HfRhPdAg (Pmmm)

HfRhPdAg was modelled from ZrRhPdAu (Pmmm) by replacing Au by Ag, then replacing Zr by Hf.

How was it computed?
We optimised the atoms and lattice with plane-wave r2SCAN in our DFT code, keeping the symmetry. For comparison we relaxed it with the hybrid HSE06 (our DFT code), PBEsol (our DFT code) and the machine-learned potential PET-MAD-S 1.6.

Computing times, on virtual CPUs of a shared Intel Xeon server
Method | k-points | One run
r2SCAN (our DFT code) | 11×10×9 | 2.5 min on 1 CPU
PBEsol (our DFT code) | 11×10×9 | 85 s on 1 CPU
TPSS (VASP) | 11×10×9 | not given
HSE06 (our DFT code) | 9×8×7 | 81 s on 4 CPUs
HSE12 (our DFT code) | 9×8×7 | 77 s on 4 CPUs
PET-MAD-S 1.6 | n/a | under 1 s on 1 CPU
One run is the wall time to compute the 4-atom cell from scratch, at fixed geometry with those k-points, plus any analysis of its bands, orbitals and charges, which differs between methods.

The Fermi velocity is from interpolated bands, which at times puts it 10 to 20% too low. HSE06 tends to make a metal's bands too wide and its moments too large, so a GGA is often nearer to measurement. The density of states is a broadened average over interpolated bands, and can be 20% or more from the value at the Fermi level itself.

Where are the atoms?
The crystal is orthorhombic (Pmmm). Its primitive cell in extended XYZ format, in Å:
4
Lattice="0 0 3.7068 4.044 0 0 0 4.2808 0" pbc="T T T"
Hf 0 0 0
Rh 2.022 0 1.853
Pd 0 2.14 1.853
Ag 2.022 2.14 0

What does the calculation predict?
Property | r2SCAN | HSE06 | PBEsol | PET-MAD-S 1.6
Formation energy (eV/atom) | −0.616 | −0.726 | −0.622 | −0.584
Volume per atom (Å³) | 16.04 | 16.07 | 15.73 | 16.02
Bulk modulus (GPa) | n/a | 180 | 195 | 164
Density of states at E_F (states/eV per atom) | 0.18 | 0.14 | 0.19 | n/a
Shear modulus (GPa) | n/a | 79 | 90 | 71
Debye temperature from elasticity (K) | n/a | 328 | 349 | 311
Highest phonon at Γ (cm⁻¹) | 213 | 218 | 216 | 206
Mean Fermi velocity (10⁵ m/s) | 4.0 | n/a | 3.7 | n/a

It has no band gap in r2SCAN. It has none in HSE06 or HSE12 either.

What is known of its stability?
At 0 K, r2SCAN finds no imaginary vibration at the zone centre.